Computed properties of Cd2MgZn7Te10 (Pm)

This crystal was built from CdZn4Se5 (R3m) by replacing Se by Te, then replacing 12.5% of the Zn by Mg in an ordered pattern.

The geometry is from PBEsol (VASP, 450 eV cutoff) under symmetry constraints. Single-point runs followed with the hybrid HSE06@PBE (GPAW). Values from the machine-learned potential SevenNet-l3i5 follow a separate relaxation.

Computing times, on virtual CPUs of a shared server
Method | k-points | One run
PBEsol (VASP) | 5×3×1 | not given
HSE06@PBE (GPAW) | 3×2×1 | 3.5 min on 6 CPUs
SevenNet-l3i5 | n/a | under 1 s on 1 CPU
One run is the wall time to compute the 20-atom cell from scratch, at fixed geometry with those k-points, plus any analysis of its bands, orbitals and charges, which differs between methods.

Spin-orbit coupling is left out of the properties listed below, though the crystal holds Te.

Band gap (eV): PBEsol gives 0.95, HSE06@PBE gives 1.84
Formation energy (eV/atom): PBEsol gives −0.420, SevenNet-l3i5 gives −0.510
Volume per atom (Å³): PBEsol gives 29.68, SevenNet-l3i5 gives 31.37
Bulk modulus (GPa): SevenNet-l3i5 gives 40

In PBEsol the gap is direct in this ordered cell; the valence edge is mainly Te p; the conduction edge is mainly Zn s and Te s.

At 0 K, SevenNet-l3i5 finds no imaginary vibration in a supercell of 40 atoms. Its PBEsol energy of mixing from CdZn4Te5 and CdMg4Te5 in the R3m structure is +5 meV/atom.

The crystal is monoclinic (Pm). Its primitive cell in extended XYZ format, in Å:
20
Lattice="-4.3783 0 0 0 -7.5716 0.0004 0 2.523 17.905" pbc="T T T"
Mg 0 -2.524 14.193
Zn -2.189 1.258 14.188
Zn 0 0.012 10.673
Zn -2.189 -3.81 10.633
Zn -2.189 -1.257 7.217
Zn 0 -5.053 7.173
Zn -2.189 -6.31 3.716
Zn 0 -2.512 3.766
Te -2.189 -1.177 15.157
Te 0 -5.137 15.083
Te 0 -2.533 11.426
Te -2.189 1.258 11.546
Te 0 0.011 8.043
Te -2.189 -3.798 8.006
Te -2.189 -1.251 4.585
Te 0 -5.05 4.545
Te -2.189 -6.32 1.087
Te 0 -2.512 1.149
Cd -2.189 -3.767 0.04
Cd 0 2.508 17.875